Computed properties of Cs2KLiCl4 (P4mm)

Cs2KLiCl4 was built from CsAgCl2 (P4/nmm) by replacing 50% of the Ag by Li in an ordered pattern, then replacing Ag by K.

We optimised the atoms and lattice with plane-wave PBEsol in GPAW, keeping the symmetry. We then ran the hybrid HSE06 (VASP) on the result. For comparison we relaxed it with the machine-learned potential PET-OMat-S.

Computing times, on virtual CPUs of a shared server
Method | k-points | One run
PBEsol (GPAW) | 5×5×3 | 83 s on 2 CPUs
rSCAN (Quantum ESPRESSO) | 5×5×3 | not given
HSE06 (VASP) | 3×3×2 | not given
PET-OMat-S | n/a | under 1 s on 1 CPU
One run is the wall time to compute the 8-atom cell from scratch, at fixed geometry with those k-points, plus any analysis of its bands, orbitals and charges, which differs between methods.

An atom moved by 0.9 Å as the cell relaxed, so its bonds may not be those that it was built with. A machine-learned potential finds that this structure, once disturbed, distorts and gains at least 8 meV per atom.

Property | Method and value
Band gap (eV) | PBEsol gives 3.91, HSE06 gives 5.17
Formation energy (eV/atom) | PBEsol gives −1.937, PET-OMat-S gives −2.030
Volume per atom (Å³) | PBEsol gives 34.43, PET-OMat-S gives 36.53
Bulk modulus (GPa) | PET-OMat-S gives 11
Harmonic-mean electron mass (m_e) | PBEsol gives 0.524
Harmonic-mean hole mass (m_e) | PBEsol gives 1.86

In PBEsol the gap is indirect; the valence edge is mainly Cl p; the conduction edge is mainly Cl s and Cs s.

At 0 K, PET-OMat-S finds it unstable, with imaginary vibration in a supercell of 32 atoms (down to 61i cm⁻¹).

The crystal is tetragonal (P4mm). Its primitive cell in extended XYZ format, in Å:
8
Lattice="4.9826 0 0 0 4.9826 0 0 0 11.0951" pbc="T T T"
Cl 0 2.491 7.485
Cl 2.491 0 3.993
Cl 2.491 2.491 10.455
Cl 0 0 10.455
Li 0 2.491 9.886
K 2.491 0 0.952
Cs 2.491 0 7.972
Cs 0 2.491 4.276